Relaxed structures: ZrAg

The crystal structure of ZrAg was changed from P4/nmm to CuPt type or CsCl type. The composition was held, and the atoms and the lattice relaxed within each structure's symmetry.

ZrAg (P4/nmm), relaxed in rVV10 (Quantum ESPRESSO):
{"group": "P4/nmm", "origin": 2, "cell": {"a": 3.51, "c": 6.667}, "sites": [["Ag", "2c", 0.25, 0.25, 0.3849], ["Zr", "2c", 0.25, 0.25, 0.8573]]}

ZrAg (R-3m), relaxed in r2SCAN (VASP):
{"group": "R-3m", "cell": {"a": 3.003, "c": 15.372}, "sites": [["Ag", "3b", 0, 0, 0.5], ["Zr", "3a", 0, 0, 0]]}

ZrAg (R-3m), relaxed in rVV10 (Quantum ESPRESSO):
{"group": "R-3m", "cell": {"a": 3.05, "c": 15.344}, "sites": [["Ag", "3b", 0, 0, 0.5], ["Zr", "3a", 0, 0, 0]]}

ZrAg (R-3m), relaxed in LDA (SIESTA):
{"group": "R-3m", "cell": {"a": 2.935, "c": 15.043}, "sites": [["Ag", "3b", 0, 0, 0.5], ["Zr", "3a", 0, 0, 0]]}

ZrAg (Pm-3m), unstable to distortion according to a learned potential, relaxed in r2SCAN (VASP):
{"group": "Pm-3m", "cell": {"a": 3.428}, "sites": [["Ag", "1b", 0.5, 0.5, 0.5], ["Zr", "1a", 0, 0, 0]]}

ZrAg (Pm-3m), unstable to distortion according to a learned potential, relaxed in rVV10 (Quantum ESPRESSO):
{"group": "Pm-3m", "cell": {"a": 3.457}, "sites": [["Ag", "1b", 0.5, 0.5, 0.5], ["Zr", "1a", 0, 0, 0]]}

ZrAg (Pm-3m), unstable to distortion according to a learned potential, relaxed in LDA (SIESTA):
{"group": "Pm-3m", "cell": {"a": 3.362}, "sites": [["Ag", "1b", 0.5, 0.5, 0.5], ["Zr", "1a", 0, 0, 0]]}
